Relaxed structures: NaNbN2

A uniaxial stress strained NaNbN2 along [1-100]. Positive strain is tensile. Indices refer to the conventional cell of the ordered crystal (R-3m). The atoms and the rest of the lattice relaxed, so that the only stress is the imposed one.

NaNbN2 (R-3m), unstable to distortion according to a learned potential, relaxed in PBE (Quantum ESPRESSO):
{"group": "R-3m", "cell": {"a": 3.136, "c": 17.068}, "sites": [["N", "6c", 0, 0, 0.269], ["Na", "3b", 0, 0, 0.5], ["Nb", "3a", 0, 0, 0]]}

NaNbN2 (R-3m), unstable to distortion according to a learned potential, relaxed in optB88-vdW (SIESTA):
{"group": "R-3m", "cell": {"a": 3.141, "c": 16.991}, "sites": [["N", "6c", 0, 0, 0.2681], ["Na", "3b", 0, 0, 0.5], ["Nb", "3a", 0, 0, 0]]}

NaNbN2 (R-3m), -1% uniaxial strain along [1-100], relaxed in r2SCAN (VASP):
{"group": "C2/m", "cell": {"a": 5.358, "b": 3.131, "c": 5.903, "beta": 107.67}, "sites": [["N", "4i", 0.2314, 0.5, 0.1948], ["Na", "2d", 0, 0.5, 0.5], ["Nb", "2a", 0, 0, 0]]}

NaNbN2 (R-3m), -1% uniaxial strain along [1-100], relaxed in PBE (Quantum ESPRESSO):
{"group": "C2/m", "cell": {"a": 5.377, "b": 3.142, "c": 5.975, "beta": 107.5}, "sites": [["N", "4i", 0.2309, 0.5, 0.1935], ["Na", "2d", 0, 0.5, 0.5], ["Nb", "2a", 0, 0, 0]]}

NaNbN2 (R-3m), -1% uniaxial strain along [1-100], relaxed in optB88-vdW (SIESTA):
{"group": "C2/m", "cell": {"a": 5.387, "b": 3.148, "c": 5.953, "beta": 107.64}, "sites": [["N", "4i", 0.2319, 0.5, 0.1962], ["Na", "2d", 0, 0.5, 0.5], ["Nb", "2a", 0, 0, 0]]}

NaNbN2 (R-3m), +1% uniaxial strain along [1-100], relaxed in r2SCAN (VASP):
{"group": "C2/m", "cell": {"a": 5.466, "b": 3.119, "c": 5.896, "beta": 108.01}, "sites": [["N", "4i", 0.2315, 0.5, 0.1939], ["Na", "2d", 0, 0.5, 0.5], ["Nb", "2a", 0, 0, 0]]}

NaNbN2 (R-3m), +1% uniaxial strain along [1-100], relaxed in PBE (Quantum ESPRESSO):
{"group": "C2/m", "cell": {"a": 5.486, "b": 3.13, "c": 5.968, "beta": 107.83}, "sites": [["N", "4i", 0.231, 0.5, 0.1925], ["Na", "2d", 0, 0.5, 0.5], ["Nb", "2a", 0, 0, 0]]}

NaNbN2 (R-3m), +1% uniaxial strain along [1-100], relaxed in optB88-vdW (SIESTA):
{"group": "C2/m", "cell": {"a": 5.496, "b": 3.136, "c": 5.941, "beta": 107.92}, "sites": [["N", "4i", 0.2319, 0.5, 0.1953], ["Na", "2d", 0, 0.5, 0.5], ["Nb", "2a", 0, 0, 0]]}

NaNbN2 (R-3m), +2% uniaxial strain along [1-100], relaxed in r2SCAN (VASP):
{"group": "C2/m", "cell": {"a": 5.52, "b": 3.114, "c": 5.893, "beta": 108.21}, "sites": [["N", "4i", 0.2315, 0.5, 0.1934], ["Na", "2d", 0, 0.5, 0.5], ["Nb", "2a", 0, 0, 0]]}

NaNbN2 (R-3m), +2% uniaxial strain along [1-100], relaxed in PBE (Quantum ESPRESSO):
{"group": "C2/m", "cell": {"a": 5.54, "b": 3.124, "c": 5.966, "beta": 108.04}, "sites": [["N", "4i", 0.2311, 0.5, 0.192], ["Na", "2d", 0, 0.5, 0.5], ["Nb", "2a", 0, 0, 0]]}

NaNbN2 (R-3m), +2% uniaxial strain along [1-100], relaxed in optB88-vdW (SIESTA):
{"group": "C2/m", "cell": {"a": 5.55, "b": 3.13, "c": 5.937, "beta": 108.1}, "sites": [["N", "4i", 0.2318, 0.5, 0.1949], ["Na", "2d", 0, 0.5, 0.5], ["Nb", "2a", 0, 0, 0]]}

NaNbN2 (R-3m), +2% uniaxial strain along [1-100], other dimensions held, relaxed in r2SCAN (VASP):
{"group": "C2/m", "cell": {"a": 5.52, "b": 3.125, "c": 5.911, "beta": 108.14}, "sites": [["N", "4i", 0.2311, 0.5, 0.1927], ["Na", "2d", 0, 0.5, 0.5], ["Nb", "2a", 0, 0, 0]]}

NaNbN2 (R-3m), +2% uniaxial strain along [1-100], other dimensions held, relaxed in PBE (Quantum ESPRESSO):
{"group": "C2/m", "cell": {"a": 5.54, "b": 3.136, "c": 5.981, "beta": 107.98}, "sites": [["N", "4i", 0.2307, 0.5, 0.1912], ["Na", "2d", 0, 0.5, 0.5], ["Nb", "2a", 0, 0, 0]]}

NaNbN2 (R-3m), +2% uniaxial strain along [1-100], other dimensions held, relaxed in optB88-vdW (SIESTA):
{"group": "C2/m", "cell": {"a": 5.55, "b": 3.142, "c": 5.958, "beta": 108.09}, "sites": [["N", "4i", 0.2317, 0.5, 0.1941], ["Na", "2d", 0, 0.5, 0.5], ["Nb", "2a", 0, 0, 0]]}
